Relaxed structures: Sr2ZrTiO6

The crystal structure of Sr2ZrTiO6 was changed from Pmm2 to P4mm or I4/m. The composition was held, and the atoms and the lattice relaxed within each structure's symmetry.

Sr2ZrTiO6 (Pmm2), unstable to distortion according to a learned potential, relaxed in PBE (GPAW):
{"group": "Pmm2", "cell": {"a": 4.055, "b": 8.031, "c": 4.166}, "sites": [["O", "1a", 0, 0, 0.45], ["O", "1b", 0, 0.5, 0.44], ["O", "1c", 0.5, 0, 0.9355], ["O", "1d", 0.5, 0.5, 0.9717], ["O", "2g", 0, 0.2388, 0.9556], ["Sr", "2h", 0.5, 0.238, 0.3812], ["Ti", "1a", 0, 0, 0.8878], ["Zr", "1b", 0, 0.5, 0.9215]]}

Sr2ZrTiO6 (P4mm), unstable to distortion according to a learned potential, relaxed in PBE (GPAW):
{"group": "P4mm", "cell": {"a": 4.044, "c": 8.241}, "sites": [["O", "1a", 0, 0, 0.4744], ["O", "1a", 0, 0, 0.9964], ["O", "2c", 0, 0.5, 0.2366], ["O", "2c", 0, 0.5, 0.7179], ["Sr", "1b", 0.5, 0.5, 0.0301], ["Sr", "1b", 0.5, 0.5, 0.4983], ["Ti", "1a", 0, 0, 0.2527], ["Zr", "1a", 0, 0, 0.7513]]}
